Relaxed structures: Co2Ni3Si10

In Co2Ni3Si10, one Ni atom in 6 (site 2 of 2) was replaced by Fe or Pt. All runs used one cell of 30 atoms, in which the atoms and the lattice relaxed.

Co2Ni3Si10 (C2/m), relaxed in PBE (Quantum ESPRESSO):
{"group": "C2/m", "cell": {"a": 6.594, "b": 19.096, "c": 3.811, "beta": 125.29}, "sites": [["Co", "4g", 0, 0.1993, 0], ["Ni", "2a", 0, 0, 0], ["Ni", "4g", 0, 0.401, 0], ["Si", "4i", 0.2493, 0, 0.7491], ["Si", "8j", 0.248, 0.1021, 0.2482], ["Si", "8j", 0.2489, 0.2017, 0.7488]]}

Fe substituting for Ni (site 2 of 2) in Co2Ni3Si10 (C2/m), 1 in 6, relaxed in PBE (Quantum ESPRESSO):
{"group": "C2/m", "cell": {"a": 6.599, "b": 19.014, "c": 6.593, "beta": 109.5}, "sites": [["Co", "4g", 0, 0.201, 0], ["Co", "4h", 0, 0.301, 0.5], ["Fe", "2a", 0, 0, 0], ["Ni", "2d", 0, 0.5, 0.5], ["Ni", "4g", 0, 0.4004, 0], ["Ni", "4h", 0, 0.1001, 0.5], ["Si", "4i", 0.1226, 0, 0.3703], ["Si", "4i", 0.1305, 0.5, 0.8773], ["Si", "8j", 0.1219, 0.1008, 0.8785], ["Si", "8j", 0.1254, 0.3989, 0.3749], ["Si", "8j", 0.1254, 0.2018, 0.3732], ["Si", "8j", 0.1276, 0.299, 0.8744]]}

Pt substituting for Ni (site 2 of 2) in Co2Ni3Si10 (C2/m), 1 in 6, relaxed in PBE (Quantum ESPRESSO):
{"group": "C2/m", "cell": {"a": 6.643, "b": 19.271, "c": 6.645, "beta": 109.28}, "sites": [["Co", "4g", 0, 0.2027, 0], ["Co", "4h", 0, 0.3011, 0.5], ["Ni", "2d", 0, 0.5, 0.5], ["Ni", "4g", 0, 0.3995, 0], ["Ni", "4h", 0, 0.1013, 0.5], ["Pt", "2a", 0, 0, 0], ["Si", "4i", 0.1079, 0.5, 0.8689], ["Si", "4i", 0.1306, 0, 0.3923], ["Si", "8j", 0.1237, 0.3977, 0.3758], ["Si", "8j", 0.1264, 0.2029, 0.373], ["Si", "8j", 0.1272, 0.1079, 0.8728], ["Si", "8j", 0.1274, 0.2986, 0.873]]}
